Relaxed structures: Hf2RuRh

In Hf2RuRh, one Rh atom in 8 was replaced by Fe, Pd or Ag. All runs used one cell of 32 atoms, in which the atoms and the lattice relaxed.

Hf2RuRh (Fm-3m), relaxed in r2SCAN+rVV10:
{"group": "Fm-3m", "cell": {"a": 6.46}, "sites": [["Hf", "8c", 0.25, 0.25, 0.25], ["Rh", "4b", 0, 0, 0.5], ["Ru", "4a", 0, 0, 0]]}

Hf2RuRh (Fm-3m), relaxed in HSE06:
{"group": "Fm-3m", "cell": {"a": 6.484}, "sites": [["Hf", "8c", 0.25, 0.25, 0.25], ["Rh", "4b", 0, 0, 0.5], ["Ru", "4a", 0, 0, 0]]}

Fe substituting for Rh in Hf2RuRh (Fm-3m), 1 in 8, spin-polarized, relaxed in r2SCAN:
{"group": "Fm-3m", "cell": {"a": 12.948}, "sites": [["Fe", "4b", 0, 0, 0.5], ["Hf", "32f", 0.1234, 0.1234, 0.3766], ["Hf", "32f", 0.1254, 0.1254, 0.1254], ["Rh", "4a", 0, 0, 0], ["Rh", "24d", 0, 0.25, 0.25], ["Ru", "8c", 0.25, 0.25, 0.25], ["Ru", "24e", 0, 0, 0.249]]}

Fe substituting for Rh in Hf2RuRh (Fm-3m), 1 in 8, spin-polarized, relaxed in PBEsol:
{"group": "Fm-3m", "cell": {"a": 12.854}, "sites": [["Fe", "4b", 0, 0, 0.5], ["Hf", "32f", 0.1233, 0.1233, 0.3767], ["Hf", "32f", 0.1255, 0.1255, 0.1255], ["Rh", "4a", 0, 0, 0], ["Rh", "24d", 0, 0.25, 0.25], ["Ru", "8c", 0.25, 0.25, 0.25], ["Ru", "24e", 0, 0, 0.2496]]}

Fe substituting for Rh in Hf2RuRh (Fm-3m), 1 in 8, spin-polarized, relaxed in r2SCAN+rVV10:
{"group": "Fm-3m", "cell": {"a": 12.902}, "sites": [["Fe", "4b", 0, 0, 0.5], ["Hf", "32f", 0.1234, 0.1234, 0.3766], ["Hf", "32f", 0.1254, 0.1254, 0.1254], ["Rh", "4a", 0, 0, 0], ["Rh", "24d", 0, 0.25, 0.25], ["Ru", "8c", 0.25, 0.25, 0.25], ["Ru", "24e", 0, 0, 0.249]]}

Pd substituting for Rh in Hf2RuRh (Fm-3m), 1 in 8, relaxed in r2SCAN:
{"group": "Fm-3m", "cell": {"a": 12.982}, "sites": [["Hf", "32f", 0.1248, 0.1248, 0.1248], ["Hf", "32f", 0.1254, 0.1254, 0.3746], ["Pd", "4b", 0, 0, 0.5], ["Rh", "4a", 0, 0, 0], ["Rh", "24d", 0, 0.25, 0.25], ["Ru", "8c", 0.25, 0.25, 0.25], ["Ru", "24e", 0, 0, 0.2492]]}

Pd substituting for Rh in Hf2RuRh (Fm-3m), 1 in 8, relaxed in PBEsol:
{"group": "Fm-3m", "cell": {"a": 12.896}, "sites": [["Hf", "32f", 0.1248, 0.1248, 0.1248], ["Hf", "32f", 0.1255, 0.1255, 0.3745], ["Pd", "4b", 0, 0, 0.5], ["Rh", "4a", 0, 0, 0], ["Rh", "24d", 0, 0.25, 0.25], ["Ru", "8c", 0.25, 0.25, 0.25], ["Ru", "24e", 0, 0, 0.2494]]}

Pd substituting for Rh in Hf2RuRh (Fm-3m), 1 in 8, relaxed in r2SCAN+rVV10:
{"group": "Fm-3m", "cell": {"a": 12.934}, "sites": [["Hf", "32f", 0.1248, 0.1248, 0.1248], ["Hf", "32f", 0.1253, 0.1253, 0.3747], ["Pd", "4b", 0, 0, 0.5], ["Rh", "4a", 0, 0, 0], ["Rh", "24d", 0, 0.25, 0.25], ["Ru", "8c", 0.25, 0.25, 0.25], ["Ru", "24e", 0, 0, 0.2492]]}

Ag substituting for Rh in Hf2RuRh (Fm-3m), 1 in 8, relaxed in r2SCAN:
{"group": "Fm-3m", "cell": {"a": 13.0}, "sites": [["Ag", "4b", 0, 0, 0.5], ["Hf", "32f", 0.1247, 0.1247, 0.1247], ["Hf", "32f", 0.1264, 0.1264, 0.3736], ["Rh", "4a", 0, 0, 0], ["Rh", "24d", 0, 0.25, 0.25], ["Ru", "8c", 0.25, 0.25, 0.25], ["Ru", "24e", 0, 0, 0.2492]]}

Ag substituting for Rh in Hf2RuRh (Fm-3m), 1 in 8, relaxed in PBEsol:
{"group": "Fm-3m", "cell": {"a": 12.914}, "sites": [["Ag", "4b", 0, 0, 0.5], ["Hf", "32f", 0.1246, 0.1246, 0.1246], ["Hf", "32f", 0.1265, 0.1265, 0.3735], ["Rh", "4a", 0, 0, 0], ["Rh", "24d", 0, 0.25, 0.25], ["Ru", "8c", 0.25, 0.25, 0.25], ["Ru", "24e", 0, 0, 0.2494]]}

Ag substituting for Rh in Hf2RuRh (Fm-3m), 1 in 8, relaxed in r2SCAN+rVV10:
{"group": "Fm-3m", "cell": {"a": 12.952}, "sites": [["Ag", "4b", 0, 0, 0.5], ["Hf", "32f", 0.1247, 0.1247, 0.1247], ["Hf", "32f", 0.1264, 0.1264, 0.3736], ["Rh", "4a", 0, 0, 0], ["Rh", "24d", 0, 0.25, 0.25], ["Ru", "8c", 0.25, 0.25, 0.25], ["Ru", "24e", 0, 0, 0.2492]]}

Ag substituting for Rh in Hf2RuRh (Fm-3m), 1 in 8, relaxed in HSE06:
{"group": "Fm-3m", "cell": {"a": 13.003}, "sites": [["Ag", "4b", 0, 0, 0.5], ["Hf", "32f", 0.1248, 0.1248, 0.1248], ["Hf", "32f", 0.1264, 0.1264, 0.3736], ["Rh", "4a", 0, 0, 0], ["Rh", "24d", 0, 0.25, 0.25], ["Ru", "8c", 0.25, 0.25, 0.25], ["Ru", "24e", 0, 0, 0.2485]]}
